Relaxed structures: Sc2Rh4ZnGa

In Sc2Rh4ZnGa, every Rh atom was replaced by Ru, Pd or Au. Each began in the structure of Sc2Rh4ZnGa, and the atoms and the lattice relaxed within its symmetry.

Sc2Pd4ZnGa (P4/mmm), relaxed in PBEsol:
{"group": "P4/mmm", "cell": {"a": 4.414, "c": 6.364}, "sites": [["Ga", "1c", 0.5, 0.5, 0], ["Pd", "4i", 0, 0.5, 0.2495], ["Sc", "1a", 0, 0, 0], ["Sc", "1d", 0.5, 0.5, 0.5], ["Zn", "1b", 0, 0, 0.5]]}

Sc2Au4ZnGa (P4/mmm), relaxed in PBEsol:
{"group": "P4/mmm", "cell": {"a": 4.556, "c": 6.603}, "sites": [["Au", "4i", 0, 0.5, 0.2533], ["Ga", "1c", 0.5, 0.5, 0], ["Sc", "1a", 0, 0, 0], ["Sc", "1d", 0.5, 0.5, 0.5], ["Zn", "1b", 0, 0, 0.5]]}

Sc2Au4ZnGa (P4/mmm), held on the lattice of Sc2Rh4ZnGa, relaxed in r2SCAN:
{"group": "P4/mmm", "cell": {"a": 4.374, "c": 6.183}, "sites": [["Au", "4i", 0, 0.5, 0.2523], ["Ga", "1c", 0.5, 0.5, 0], ["Sc", "1a", 0, 0, 0], ["Sc", "1d", 0.5, 0.5, 0.5], ["Zn", "1b", 0, 0, 0.5]]}

Sc2Au4ZnGa (P4/mmm), held on the lattice of Sc2Rh4ZnGa, relaxed in PBEsol:
{"group": "P4/mmm", "cell": {"a": 4.348, "c": 6.15}, "sites": [["Au", "4i", 0, 0.5, 0.2522], ["Ga", "1c", 0.5, 0.5, 0], ["Sc", "1a", 0, 0, 0], ["Sc", "1d", 0.5, 0.5, 0.5], ["Zn", "1b", 0, 0, 0.5]]}
